Relaxed structures from a DFT study of Br on O's site in HfO2 (P42/nmc)

They can include metastable forms and reference structures, such as a clean host or a free molecule. Learned potentials proposed many of the starting structures, and made any amorphous part.

A periodic cell (BrHf20O39, charge +1), relaxed in r2SCAN:
60
Lattice="3.5764 7.1528 -5.2019 3.5764 7.1528 5.2019 7.1528 -3.5764 -5.2019" pbc="T T T"
O 9.557 2.536 -7.888
O 7.976 4.463 -7.651
Hf 6.296 4.41 -6.472
Hf 9.722 4.459 -6.482
Hf 9.843 7.981 -6.296
O 6.673 6.252 -5.78
O 6.272 2.601 -5.516
O 9.869 6.173 -5.363
O 9.95 2.758 -5.35
O 13.418 9.845 -5.321
O 8.054 4.418 -4.984
O 4.551 4.497 -4.954
O 8.179 8.062 -4.972
O 8.233 1.019 -4.793
Br 4.889 8.025 -4.799
O 11.563 8.025 -4.794
Hf 4.526 2.615 -4.007
Hf 7.925 6.267 -3.983
Hf 7.989 9.865 -3.987
Hf 11.517 9.907 -3.979
Hf 8.057 2.808 -3.804
Hf 11.549 6.24 -3.765
Hf 7.926 -0.513 -3.659
Hf 4.197 5.934 -3.584
O 2.736 2.496 -3.054
O 6.246 2.922 -2.959
O 6.164 5.974 -3.039
O 9.793 9.694 -2.888
O 6.216 9.988 -2.917
O 9.851 2.708 -2.754
O 9.697 6.23 -2.812
O 6.229 -0.954 -2.716
O 4.716 0.984 -2.468
O 7.862 7.989 -2.452
O 8.057 4.447 -2.352
O 4.317 4.43 -2.253
O 8.131 11.72 -2.326
O 8.004 0.979 -2.203
O 4.379 7.784 -2.185
O 11.571 7.708 -2.118
Hf 2.899 0.939 -1.607
Hf 6.205 4.478 -1.373
Hf 9.654 7.997 -1.424
Hf 9.76 4.509 -1.331
Hf 6.375 11.698 -1.283
Hf 6.173 8.082 -1.242
Hf 2.562 4.534 -1.145
O 3.018 2.721 -0.443
O 6.381 6.26 -0.423
O 6.397 9.907 -0.381
O 6.323 2.714 -0.297
O 9.921 6.301 -0.162
O 8.068 8.022 0.146
O 8.1 4.499 0.191
O 4.607 4.543 0.324
O 4.639 8.101 0.335
Hf 8.082 6.258 1.216
Hf 4.455 6.326 1.317
O 6.32 6.514 2.128
O 4.439 8.098 2.91

A periodic cell (BrHf20O39, charge -1), relaxed in r2SCAN:
60
Lattice="3.5764 7.1528 -5.2019 3.5764 7.1528 5.2019 7.1528 -3.5764 -5.2019" pbc="T T T"
O 9.756 2.474 -8.123
O 8.247 4.523 -7.653
Hf 6.494 4.579 -6.601
Hf 9.968 4.334 -6.464
O 9.644 6.211 -5.707
O 9.447 2.605 -5.558
O 6.188 2.81 -5.534
O 6.37 6.308 -5.47
O 8.095 8.102 -5.067
O 7.975 4.493 -5.004
O 7.864 0.838 -4.888
O 4.259 4.499 -4.77
O 11.331 7.968 -4.814
Hf 8.068 6.317 -4.109
Hf 11.618 9.855 -4.063
Hf 8.009 2.739 -3.984
Hf 8.199 9.794 -3.987
Hf 4.529 2.641 -3.897
Hf 11.657 6.213 -3.845
Hf 8.321 -0.619 -3.626
Hf 4.556 5.952 -3.323
O 6.388 -0.689 -3.065
O 6.304 2.23 -3.054
O 9.754 5.912 -3.115
O 9.82 2.802 -3.033
O 9.91 9.972 -2.897
O 2.709 2.6 -2.834
O 6.446 6.288 -2.686
O 6.567 9.953 -2.72
O 8.2 8.073 -2.497
O 4.481 0.849 -2.418
O 7.758 4.219 -2.409
O 4.625 4.047 -2.32
O 11.586 7.795 -2.253
O 4.616 8.232 -2.262
O 8.235 0.818 -2.204
O 8.15 11.918 -2.171
Hf 9.559 4.421 -1.605
Hf 2.797 0.922 -1.385
Hf 6.321 0.891 -1.387
Hf 2.769 4.479 -1.304
Hf 6.454 8.072 -1.33
Hf 9.878 8.112 -1.245
Hf 6.456 11.595 -1.169
Hf 6.174 4.688 -1.092
O 9.453 6.248 -0.601
O 9.375 2.625 -0.494
O 6.216 2.723 -0.337
O 6.138 9.785 -0.195
O 2.692 2.684 -0.15
O 6.292 6.462 -0.069
O 7.898 4.521 0.221
O 8.089 8.117 0.155
O 4.236 8.005 0.32
Br 0.552 0.775 0.355
O 4.471 4.536 0.357
Hf 8.182 6.306 1.224
Hf 4.587 6.329 1.432
O 6.401 6.259 2.374
O 4.524 7.992 2.87

A periodic cell (BrHf20O39, charge -2, atomic moments summing to 0.7 μB), relaxed in r2SCAN:
60
Lattice="3.5764 7.1528 -5.2019 3.5764 7.1528 5.2019 7.1528 -3.5764 -5.2019" pbc="T T T"
O 9.464 2.321 -7.976
O 8.05 4.474 -7.673
O 9.851 6.232 -7.665
Hf 6.371 4.35 -6.503
Hf 9.816 4.462 -6.387
Hf 9.879 7.956 -6.234
O 6.736 6.215 -5.855
O 6.29 2.578 -5.476
O 10.149 2.689 -5.538
O 13.295 9.828 -5.43
O 9.829 6.153 -5.255
O 8.091 4.297 -5.002
O 4.5 4.451 -5
O 8.262 7.995 -4.902
O 8.569 0.974 -4.785
O 11.361 8.084 -4.659
Hf 4.602 2.564 -3.973
Hf 7.94 6.164 -3.996
Hf 8.016 9.796 -4.016
Hf 11.532 10.063 -4.039
Hf 4.746 -0.773 -3.865
Hf 7.927 2.61 -3.77
Hf 11.539 6.289 -3.762
Hf 7.825 -0.471 -3.683
Hf 4.128 5.995 -3.655
O 6.155 5.949 -3.156
O 2.738 2.521 -3.079
O 9.866 2.698 -2.867
O 6.191 3.006 -2.881
O 6.269 10.042 -2.925
O 9.654 6.222 -2.755
O 9.825 9.738 -2.837
O 4.704 1.013 -2.42
O 8.04 4.423 -2.399
O 7.841 8.003 -2.441
O 8.245 11.837 -2.354
O 4.337 4.473 -2.31
O 4.372 7.808 -2.267
O 8.051 1.044 -2.141
O 11.526 7.558 -2
Hf 2.848 0.884 -1.684
Hf 6.187 4.532 -1.372
Hf 9.731 4.481 -1.39
Hf 9.622 7.961 -1.372
Hf 6.471 11.709 -1.397
Hf 6.123 8.195 -1.288
Hf 2.61 4.438 -1.222
O 5.968 6.347 -0.563
O 3.175 2.622 -0.527
O 6.12 10.005 -0.379
O 6.318 2.736 -0.306
O 9.933 6.258 -0.149
O 7.938 4.684 0.106
O 7.883 8.023 0.077
O 4.646 4.459 0.326
O 4.495 8.164 0.281
Br 1.328 0.911 0.371
Hf 4.526 6.303 1.173
O 6.39 6.585 1.986
O 4.421 8.086 2.852

A periodic cell (BrHf20O39, atomic moments summing to 0.7 μB), relaxed in r2SCAN:
60
Lattice="3.5764 7.1528 -5.2019 3.5764 7.1528 5.2019 7.1528 -3.5764 -5.2019" pbc="T T T"
O 9.529 2.483 -7.954
O 9.831 6.162 -7.807
O 7.999 4.452 -7.657
Hf 6.331 4.358 -6.473
Hf 9.774 4.446 -6.436
Hf 9.857 7.966 -6.289
O 6.691 6.223 -5.828
O 6.256 2.549 -5.491
O 10.103 2.724 -5.466
O 13.378 9.857 -5.358
O 9.817 6.17 -5.321
O 8.064 4.336 -4.986
O 4.557 4.498 -4.982
O 8.183 8.033 -4.985
O 8.445 1.041 -4.822
O 11.479 8.033 -4.744
Hf 4.516 2.586 -4.036
Hf 7.927 6.219 -4.021
Hf 7.968 9.826 -4.011
Hf 11.493 9.958 -4.011
Hf 7.968 2.708 -3.762
Hf 7.863 -0.431 -3.694
Hf 11.516 6.26 -3.745
Hf 4.197 5.949 -3.612
O 2.724 2.515 -3.074
O 6.174 5.95 -3.099
O 6.178 2.97 -2.933
O 9.789 9.697 -2.868
O 6.225 10.047 -2.931
O 9.869 2.719 -2.821
O 9.659 6.215 -2.786
O 4.711 0.984 -2.48
O 7.836 7.989 -2.483
O 8.038 4.411 -2.354
O 4.324 4.46 -2.283
O 8.2 11.786 -2.346
O 8.04 1.028 -2.155
O 4.371 7.766 -2.244
O 11.536 7.66 -2.077
Hf 2.879 0.916 -1.634
Hf 6.183 4.492 -1.371
Hf 9.75 4.478 -1.372
Hf 9.618 7.97 -1.429
Hf 6.443 11.719 -1.353
Hf 6.141 8.127 -1.282
Hf 2.581 4.5 -1.203
O 3.076 2.686 -0.502
O 6.105 6.299 -0.493
O 6.396 9.945 -0.402
O 6.329 2.708 -0.307
O 9.92 6.296 -0.145
O 7.971 7.983 0.09
O 8.043 4.581 0.177
O 4.636 4.478 0.326
O 4.565 8.175 0.281
Br 1.312 0.912 0.393
Hf 4.515 6.316 1.209
Hf 8.216 6.31 1.306
O 6.364 6.574 2.046
O 4.436 8.102 2.88

A periodic cell (BrHf20O39, charge +3), relaxed in r2SCAN:
60
Lattice="3.5764 7.1528 -5.2019 3.5764 7.1528 5.2019 7.1528 -3.5764 -5.2019" pbc="T T T"
O 9.716 2.564 -7.981
O 8.096 4.581 -7.647
Hf 6.335 4.453 -6.555
Hf 9.846 4.475 -6.46
O 6.256 2.682 -5.538
O 9.91 2.671 -5.465
O 6.401 6.215 -5.534
O 9.889 6.285 -5.527
O 13.406 9.809 -5.406
O 8.06 1.06 -4.985
O 4.457 4.311 -4.987
O 8.121 4.48 -5.044
O 8.082 8.048 -5.039
O 11.582 8.086 -4.958
Br 4.481 8.039 -4.585
Hf 11.58 6.322 -3.984
Hf 8.07 9.809 -3.968
Hf 11.594 9.864 -3.967
Hf 4.439 2.516 -3.899
Hf 8.081 2.848 -3.893
Hf 7.957 6.242 -3.94
Hf 8.192 -0.377 -3.693
Hf 4.312 5.751 -3.691
O 6.385 -0.741 -2.909
O 2.585 2.363 -2.897
O 6.258 2.687 -2.932
O 9.935 2.996 -2.89
O 9.83 5.999 -2.942
O 6.128 6.095 -2.918
O 9.833 9.833 -2.896
O 6.367 9.952 -2.786
O 4.636 0.891 -2.457
O 7.888 4.475 -2.453
O 7.995 7.934 -2.445
O 11.547 7.875 -2.354
O 4.471 8.043 -2.354
O 8.123 11.788 -2.359
O 8.197 1.112 -2.317
O 4.314 4.254 -2.321
Hf 2.975 0.87 -1.364
Hf 9.547 4.496 -1.358
Hf 9.758 8.062 -1.353
Hf 6.354 0.923 -1.308
Hf 6.162 4.444 -1.315
Hf 6.246 8.047 -1.256
Hf 2.516 4.466 -1.24
Hf 6.422 11.633 -1.247
O 6.259 2.685 -0.286
O 6.206 6.234 -0.33
O 9.708 6.303 -0.322
O 6.187 9.852 -0.267
O 2.693 2.708 -0.211
O 4.51 4.433 0.24
O 8.016 4.471 0.164
O 7.974 8.034 0.155
O 4.473 8.049 0.301
Hf 4.514 6.197 1.214
Hf 8.134 6.275 1.263
O 6.263 6.519 2.255
O 4.473 8.047 3.951

A periodic cell (BrHf20O39, charge +2, atomic moments summing to 0.9 μB), relaxed in r2SCAN:
60
Lattice="3.5764 7.1528 -5.2019 3.5764 7.1528 5.2019 7.1528 -3.5764 -5.2019" pbc="T T T"
O 9.561 2.55 -7.875
O 7.976 4.476 -7.643
Hf 6.282 4.409 -6.464
Hf 9.702 4.481 -6.476
Hf 9.854 7.974 -6.287
O 6.643 6.264 -5.756
O 6.193 2.595 -5.546
O 6.41 -0.883 -5.323
O 9.973 2.792 -5.344
O 9.866 6.178 -5.328
O 13.493 9.894 -5.301
O 8.042 4.42 -4.993
O 4.553 4.497 -4.979
O 8.179 8.072 -4.982
O 8.182 1.094 -4.846
O 11.649 8.009 -4.826
Br 5.089 8.093 -4.609
Hf 4.522 2.582 -4.061
Hf 7.925 6.272 -3.977
Hf 11.532 9.893 -3.99
Hf 8.004 9.843 -3.936
Hf 8.081 2.84 -3.762
Hf 7.913 -0.425 -3.679
Hf 11.536 6.244 -3.735
Hf 4.19 5.911 -3.609
O 6.238 2.954 -2.992
O 6.159 5.963 -3.02
O 9.816 9.673 -2.896
O 6.216 10.136 -2.947
O 9.883 2.721 -2.751
O 9.685 6.244 -2.785
O 6.262 -0.962 -2.681
O 4.749 0.974 -2.481
O 7.846 8.02 -2.464
O 8.165 11.732 -2.365
O 4.281 4.395 -2.288
O 8.061 4.458 -2.337
O 7.988 1.046 -2.225
O 4.387 7.756 -2.195
O 11.587 7.709 -2.133
Hf 2.915 0.908 -1.656
Hf 6.189 4.437 -1.398
Hf 9.665 7.98 -1.417
Hf 9.765 4.497 -1.303
Hf 6.392 11.692 -1.301
Hf 6.195 8.021 -1.199
Hf 2.562 4.591 -1.139
O 6.512 9.876 -0.451
O 2.935 2.692 -0.446
O 6.24 6.197 -0.378
O 6.338 2.704 -0.292
O 8.06 7.928 0.129
O 8.1 4.498 0.197
O 4.488 4.477 0.274
O 4.66 8.118 0.344
Hf 8.123 6.219 1.265
Hf 4.492 6.286 1.28
O 6.336 6.509 2.131
O 6.315 9.59 2.097
O 4.455 8.116 3.002

A periodic cell (BrHf20O39, charge -1), relaxed in r2SCAN:
60
Lattice="3.5764 7.1528 -5.2019 3.5764 7.1528 5.2019 7.1528 -3.5764 -5.2019" pbc="T T T"
O 9.477 2.591 -7.846
O 7.918 4.526 -7.706
Hf 9.647 4.46 -6.557
Hf 6.27 4.576 -6.478
Hf 9.879 7.903 -6.344
O 5.801 2.725 -5.851
O 6.679 6.342 -5.659
O 9.767 6.12 -5.365
O 9.971 2.824 -5.275
O 13.316 9.815 -5.332
O 7.728 1.294 -5.091
O 7.959 4.326 -5.08
O 4.489 4.608 -4.965
O 8.153 8.211 -5.049
O 11.567 7.948 -4.882
Br 4.708 7.985 -4.661
Hf 4.572 2.655 -4.099
Hf 11.499 9.877 -4.11
Hf 7.947 6.271 -3.951
Hf 8.101 -0.301 -3.89
Hf 8.309 2.773 -3.754
Hf 7.784 9.877 -3.807
Hf 11.689 6.224 -3.715
Hf 4.147 5.913 -3.473
O 6.299 3.012 -3.185
O 9.769 9.555 -3.132
O 2.857 2.512 -2.956
O 6.158 5.916 -3.043
O 6.399 -0.971 -2.75
O 9.75 6.287 -2.846
O 6.05 9.731 -2.676
O 10.068 2.902 -2.638
O 4.738 0.91 -2.481
O 7.821 7.92 -2.46
O 8.127 4.518 -2.427
O 8.088 11.599 -2.392
O 8.006 1.108 -2.316
O 4.278 4.413 -2.177
O 11.644 7.733 -2.191
O 4.36 7.55 -1.985
Hf 2.917 0.995 -1.508
Hf 9.735 8.051 -1.466
Hf 6.247 4.447 -1.443
Hf 9.806 4.579 -1.313
Hf 6.31 11.698 -1.308
Hf 6.147 8.089 -1.147
Hf 2.523 4.588 -1.008
O 6.62 2.669 -0.58
O 6.31 6.197 -0.344
O 6.336 9.94 -0.259
O 2.649 2.761 -0.205
O 9.907 6.363 -0.179
O 4.758 4.342 0.238
O 8.148 4.553 0.174
O 7.987 7.996 0.165
O 4.743 8.046 0.509
Hf 4.52 6.108 1.227
Hf 8.117 6.282 1.256
O 6.269 6.448 2.277
O 4.529 8.381 3.112

A periodic cell (BrHf20O39, charge -3), relaxed in r2SCAN:
60
Lattice="3.5764 7.1528 -5.2019 3.5764 7.1528 5.2019 7.1528 -3.5764 -5.2019" pbc="T T T"
O 9.58 2.616 -8.05
O 7.819 4.376 -7.622
Hf 9.633 4.404 -6.56
Hf 6.154 4.359 -6.437
O 6.432 6.206 -5.702
O 6.196 2.529 -5.482
O 10.079 2.673 -5.53
O 13.634 9.873 -5.456
O 9.912 6.052 -5.382
O 7.988 4.356 -5.029
O 8.067 7.902 -5.043
O 8.278 0.942 -4.899
O 4.546 4.401 -4.842
O 11.737 7.991 -4.842
Hf 7.969 9.679 -4.07
Hf 4.497 2.484 -3.996
Hf 7.938 6.147 -3.988
Hf 11.373 9.776 -3.883
Hf 7.926 2.659 -3.798
Hf 11.57 6.177 -3.832
Hf 4.267 6.004 -3.681
Hf 7.964 -0.33 -3.344
O 9.869 3.107 -3.064
O 2.728 2.769 -2.967
O 6.174 6.179 -3.046
O 6.131 3.101 -2.941
O 9.735 6.289 -2.914
O 6.125 -1.199 -2.839
O 9.636 9.775 -2.841
O 6.355 10.098 -2.846
O 4.663 1.018 -2.467
O 7.873 7.991 -2.466
O 7.987 4.581 -2.346
O 11.458 7.981 -2.28
O 8.046 12.032 -2.188
O 4.357 4.699 -2.116
O 4.37 7.823 -2.128
O 8.195 1.629 -2.049
Hf 2.921 0.861 -1.514
Hf 9.76 4.396 -1.416
Hf 9.596 7.927 -1.402
Hf 6.434 0.681 -1.323
Hf 6.196 4.355 -1.276
Hf 2.504 4.484 -1.295
Hf 6.154 7.993 -1.257
Hf 6.273 11.555 -1.193
O 3.131 2.737 -0.516
O 6.363 6.188 -0.411
O 9.673 6.207 -0.351
O 6.264 2.544 -0.254
O 6.489 9.769 -0.296
O 8.017 7.92 0.15
O 8.036 4.315 0.211
O 4.785 8.048 0.406
Br 1.18 1.147 0.493
O 4.771 4.425 0.472
Hf 8.066 6.126 1.161
Hf 4.481 6.231 1.292
O 6.343 6.547 2.14
O 4.518 8.262 2.98

A periodic cell (BrHf20O39, charge +3), relaxed in HSE06:
60
Lattice="3.5764 7.1528 -5.2019 3.5764 7.1528 5.2019 7.1528 -3.5764 -5.2019" pbc="T T T"
O 9.716 2.57 -7.959
O 8.092 4.579 -7.666
Hf 6.332 4.454 -6.553
Hf 9.852 4.474 -6.467
O 6.255 2.68 -5.513
O 6.402 6.219 -5.522
O 9.889 6.282 -5.509
O 9.903 2.667 -5.446
O 13.404 9.817 -5.387
O 8.118 4.477 -5.064
O 8.093 8.052 -5.06
O 8.053 1.04 -4.992
O 4.465 4.333 -4.996
O 11.589 8.091 -4.979
Br 4.486 8.043 -4.619
Hf 11.582 6.334 -3.992
Hf 8.068 9.81 -3.964
Hf 11.596 9.866 -3.964
Hf 4.444 2.527 -3.91
Hf 8.078 2.842 -3.902
Hf 7.958 6.245 -3.948
Hf 8.188 -0.405 -3.685
Hf 4.31 5.77 -3.68
O 6.383 -0.751 -2.887
O 2.583 2.369 -2.883
O 6.259 2.688 -2.911
O 9.937 2.988 -2.872
O 9.836 6.004 -2.924
O 6.131 6.1 -2.902
O 9.833 9.832 -2.874
O 6.364 9.947 -2.765
O 4.64 0.889 -2.483
O 7.887 4.478 -2.476
O 7.995 7.936 -2.464
O 11.55 7.885 -2.371
O 4.47 8.037 -2.372
O 8.121 11.778 -2.377
O 8.196 1.113 -2.333
O 4.314 4.249 -2.334
Hf 2.989 0.869 -1.372
Hf 9.536 4.5 -1.364
Hf 9.758 8.06 -1.354
Hf 6.353 0.922 -1.304
Hf 6.162 4.444 -1.314
Hf 6.238 8.049 -1.263
Hf 2.52 4.459 -1.239
Hf 6.42 11.641 -1.245
O 6.26 2.685 -0.263
O 6.204 6.236 -0.315
O 9.713 6.3 -0.304
O 2.694 2.703 -0.194
O 6.195 9.856 -0.25
O 8.004 4.471 0.143
O 7.975 8.036 0.136
O 4.504 4.429 0.219
O 4.472 8.049 0.297
Hf 4.512 6.186 1.206
Hf 8.133 6.272 1.258
O 6.258 6.517 2.271
O 4.475 8.046 3.968

A periodic cell (BrHf20O39, charge +2, net moment 1 μB), relaxed in HSE06:
60
Lattice="3.5764 7.1528 -5.2019 3.5764 7.1528 5.2019 7.1528 -3.5764 -5.2019" pbc="T T T"
O 9.595 2.533 -7.865
O 8.036 4.476 -7.645
Hf 6.329 4.392 -6.471
Hf 9.789 4.507 -6.426
O 6.668 6.25 -5.771
O 6.226 2.591 -5.486
O 6.381 -0.889 -5.293
O 9.92 2.771 -5.334
O 9.86 6.238 -5.315
O 13.51 9.939 -5.28
O 8.056 4.425 -4.977
O 4.549 4.517 -4.982
O 8.209 8.093 -4.947
O 8.199 1.015 -4.831
O 11.674 8.058 -4.838
Hf 4.515 2.6 -4.055
Hf 7.951 6.293 -3.994
Hf 11.568 9.931 -3.981
Hf 8.044 9.842 -3.855
Hf 8.069 2.801 -3.777
Hf 11.542 6.263 -3.774
Hf 7.933 -0.476 -3.613
Hf 4.234 5.979 -3.598
O 2.73 2.468 -3.071
O 6.192 6.037 -2.991
O 6.231 2.902 -2.935
O 6.221 10.061 -2.885
O 9.693 6.24 -2.768
O 9.869 9.678 -2.843
O 9.871 2.669 -2.741
O 6.254 -0.922 -2.638
O 4.717 0.959 -2.498
O 8.059 4.425 -2.352
O 7.883 8.05 -2.441
O 8.181 11.675 -2.374
O 4.307 4.42 -2.304
O 4.38 7.836 -2.281
O 7.999 1.038 -2.213
O 11.592 7.688 -2.131
Hf 2.864 0.836 -1.745
Hf 6.203 4.451 -1.394
Hf 9.687 7.976 -1.382
Hf 9.771 4.5 -1.342
Hf 6.403 11.691 -1.272
Hf 2.572 4.591 -1.156
Hf 6.165 8.028 -1.246
Hf 6.258 0.882 -1.089
O 2.953 2.634 -0.408
O 6.09 6.212 -0.381
O 6.441 9.868 -0.39
O 6.328 2.74 -0.231
O 8.027 7.927 0.132
O 8.062 4.532 0.16
O 4.383 4.428 0.257
O 4.541 8.124 0.261
Br 1.471 0.986 0.386
Hf 4.471 6.276 1.236
Hf 8.187 6.22 1.284
O 6.337 6.44 2.106
O 4.428 8.058 2.842

A periodic cell (BrHf20O39, charge +1), relaxed in HSE06:
60
Lattice="3.5764 7.1528 -5.2019 3.5764 7.1528 5.2019 7.1528 -3.5764 -5.2019" pbc="T T T"
O 9.565 2.546 -7.874
O 7.981 4.468 -7.665
Hf 6.295 4.416 -6.478
Hf 9.726 4.46 -6.481
Hf 9.847 7.98 -6.302
O 6.667 6.251 -5.76
O 6.267 2.609 -5.502
O 9.946 2.755 -5.335
O 9.867 6.177 -5.346
O 13.417 9.845 -5.306
O 8.054 4.417 -4.997
O 4.551 4.505 -4.968
O 8.176 8.066 -4.989
O 8.215 1.017 -4.812
Br 4.887 8.015 -4.804
O 11.575 8.025 -4.82
Hf 4.526 2.617 -4.012
Hf 7.926 6.271 -3.982
Hf 7.987 9.865 -3.979
Hf 11.521 9.907 -3.979
Hf 8.055 2.806 -3.803
Hf 11.55 6.24 -3.766
Hf 7.926 -0.522 -3.665
Hf 4.202 5.951 -3.588
O 2.737 2.5 -3.041
O 6.166 5.988 -3.015
O 6.245 2.917 -2.944
O 9.799 9.691 -2.876
O 6.211 9.985 -2.901
O 9.7 6.233 -2.795
O 6.235 -0.952 -2.699
O 9.851 2.707 -2.74
O 4.714 0.974 -2.486
O 7.868 7.995 -2.469
O 8.058 4.451 -2.366
O 4.317 4.425 -2.27
O 8.127 11.71 -2.343
O 8.003 0.987 -2.223
O 4.38 7.785 -2.198
O 11.578 7.719 -2.139
Hf 2.899 0.936 -1.606
Hf 6.204 4.477 -1.369
Hf 9.661 8 -1.424
Hf 9.762 4.508 -1.332
Hf 6.371 11.695 -1.283
Hf 6.175 8.078 -1.246
Hf 2.568 4.531 -1.143
O 3.005 2.719 -0.424
O 6.373 6.26 -0.396
O 6.401 9.902 -0.367
O 6.322 2.712 -0.281
O 9.922 6.298 -0.146
O 8.067 8.019 0.131
O 8.096 4.497 0.174
O 4.6 4.54 0.306
O 4.633 8.099 0.32
Hf 8.084 6.256 1.219
Hf 4.458 6.321 1.319
O 6.32 6.5 2.151
O 4.44 8.094 2.897

A periodic cell (BrHf20O39, net moment 1 μB), relaxed in HSE06:
60
Lattice="3.5764 7.1528 -5.2019 3.5764 7.1528 5.2019 7.1528 -3.5764 -5.2019" pbc="T T T"
O 9.531 2.491 -7.937
O 9.83 6.174 -7.796
O 8.001 4.463 -7.676
Hf 6.329 4.359 -6.48
Hf 9.773 4.446 -6.436
Hf 9.86 7.967 -6.284
O 6.68 6.221 -5.817
O 6.26 2.557 -5.478
O 10.101 2.724 -5.456
O 9.815 6.169 -5.303
O 13.385 9.86 -5.348
O 8.06 4.331 -5
O 4.566 4.506 -4.996
O 8.181 8.035 -4.997
O 8.435 1.03 -4.816
O 11.492 8.035 -4.761
Hf 4.519 2.589 -4.041
Hf 7.919 6.222 -4.022
Hf 7.966 9.826 -4.008
Hf 11.502 9.961 -4.014
Hf 7.955 2.704 -3.758
Hf 7.863 -0.438 -3.682
Hf 11.514 6.262 -3.745
Hf 4.19 5.957 -3.612
O 2.726 2.522 -3.062
O 6.166 5.961 -3.082
O 6.173 2.959 -2.912
O 9.796 9.695 -2.857
O 6.225 10.047 -2.913
O 9.864 2.716 -2.808
O 9.655 6.217 -2.773
O 4.714 0.975 -2.497
O 7.838 7.994 -2.499
O 8.037 4.413 -2.372
O 8.198 11.779 -2.365
O 4.323 4.447 -2.294
O 4.371 7.766 -2.258
O 8.044 1.038 -2.159
O 11.535 7.666 -2.086
Hf 2.884 0.913 -1.645
Hf 6.183 4.495 -1.366
Hf 9.744 4.473 -1.381
Hf 9.615 7.976 -1.43
Hf 6.447 11.713 -1.352
Hf 6.14 8.126 -1.282
Hf 2.581 4.497 -1.201
O 3.07 2.678 -0.491
O 6.111 6.305 -0.471
O 6.401 9.939 -0.384
O 6.33 2.708 -0.291
O 9.934 6.295 -0.135
O 7.974 7.983 0.079
O 8.046 4.579 0.155
O 4.63 4.475 0.31
O 4.568 8.177 0.268
Br 1.311 0.914 0.381
Hf 4.513 6.312 1.207
Hf 8.22 6.308 1.296
O 6.369 6.561 2.054
O 4.436 8.097 2.871

A periodic cell (BrHf20O39, charge -1), relaxed in HSE06:
60
Lattice="3.5764 7.1528 -5.2019 3.5764 7.1528 5.2019 7.1528 -3.5764 -5.2019" pbc="T T T"
O 9.76 2.477 -8.117
O 8.242 4.523 -7.668
Hf 6.491 4.574 -6.606
Hf 9.974 4.33 -6.468
O 9.649 6.207 -5.695
O 9.464 2.605 -5.548
O 6.189 2.804 -5.522
O 6.36 6.303 -5.458
O 8.094 8.101 -5.088
O 7.985 4.486 -5.021
O 7.866 0.833 -4.903
O 4.27 4.507 -4.77
O 11.337 7.969 -4.829
Hf 8.067 6.314 -4.115
Hf 11.616 9.855 -4.062
Hf 8.004 2.734 -3.983
Hf 8.191 9.787 -3.984
Hf 4.527 2.639 -3.904
Hf 11.659 6.219 -3.839
Hf 8.326 -0.625 -3.63
Hf 4.562 5.966 -3.323
O 9.756 5.922 -3.106
O 6.396 -0.698 -3.047
O 6.3 2.231 -3.05
O 9.816 2.799 -3.025
O 9.903 9.968 -2.882
O 2.712 2.605 -2.817
O 6.451 6.288 -2.675
O 6.56 9.94 -2.701
O 8.191 8.064 -2.515
O 4.476 0.846 -2.434
O 7.75 4.232 -2.423
O 4.629 4.058 -2.325
O 11.589 7.811 -2.269
O 4.611 8.222 -2.287
O 8.24 0.833 -2.212
O 8.144 11.906 -2.184
Hf 9.55 4.426 -1.606
Hf 2.797 0.919 -1.388
Hf 6.326 0.891 -1.388
Hf 2.777 4.482 -1.3
Hf 6.445 8.065 -1.331
Hf 9.877 8.111 -1.251
Hf 6.455 11.6 -1.166
Hf 6.163 4.695 -1.084
O 9.468 6.25 -0.587
O 9.378 2.631 -0.488
O 6.215 2.725 -0.321
O 6.142 9.786 -0.182
O 2.692 2.676 -0.134
O 6.29 6.461 -0.048
O 8.087 8.116 0.138
O 7.895 4.523 0.211
Br 0.546 0.775 0.338
O 4.242 8.012 0.318
O 4.462 4.529 0.355
Hf 8.192 6.303 1.226
Hf 4.583 6.329 1.434
O 6.398 6.262 2.386
O 4.518 7.997 2.872

A periodic cell (BrHf20O39, charge -2, net moment 1 μB), relaxed in HSE06:
60
Lattice="3.5764 7.1528 -5.2019 3.5764 7.1528 5.2019 7.1528 -3.5764 -5.2019" pbc="T T T"
O 9.459 2.323 -7.955
O 8.044 4.49 -7.683
O 9.851 6.234 -7.657
Hf 6.364 4.349 -6.5
Hf 9.809 4.461 -6.395
Hf 9.882 7.965 -6.235
O 6.726 6.216 -5.843
O 6.29 2.581 -5.463
O 10.144 2.69 -5.531
O 13.3 9.827 -5.422
O 9.827 6.155 -5.252
O 8.085 4.297 -5.012
O 4.51 4.461 -5.019
O 8.26 7.997 -4.908
O 8.572 0.97 -4.784
O 11.366 8.087 -4.663
Hf 4.6 2.572 -3.974
Hf 7.935 6.165 -3.994
Hf 8.023 9.798 -4.007
Hf 11.546 10.074 -4.039
Hf 4.754 -0.766 -3.865
Hf 7.923 2.604 -3.771
Hf 11.538 6.291 -3.763
Hf 7.821 -0.461 -3.677
Hf 4.113 6.008 -3.658
O 2.736 2.517 -3.07
O 6.148 5.961 -3.144
O 9.867 2.7 -2.856
O 6.189 2.987 -2.86
O 6.265 10.039 -2.912
O 9.838 9.726 -2.819
O 9.652 6.224 -2.75
O 4.697 1.005 -2.425
O 8.034 4.423 -2.416
O 7.848 8.008 -2.448
O 8.243 11.818 -2.379
O 4.335 4.457 -2.333
O 4.372 7.808 -2.283
O 8.058 1.049 -2.136
O 11.535 7.546 -1.994
Hf 2.846 0.879 -1.682
Hf 6.181 4.537 -1.374
Hf 9.725 4.481 -1.395
Hf 9.63 7.961 -1.372
Hf 6.475 11.705 -1.401
Hf 6.123 8.194 -1.292
Hf 2.624 4.431 -1.22
O 5.967 6.349 -0.553
O 3.176 2.613 -0.516
O 6.135 10 -0.365
O 6.313 2.743 -0.287
O 9.94 6.249 -0.14
O 7.939 4.69 0.086
O 7.889 8.022 0.07
Br 1.341 0.915 0.347
O 4.63 4.46 0.306
O 4.493 8.168 0.267
Hf 4.523 6.305 1.174
O 6.391 6.577 1.99
O 4.419 8.078 2.844
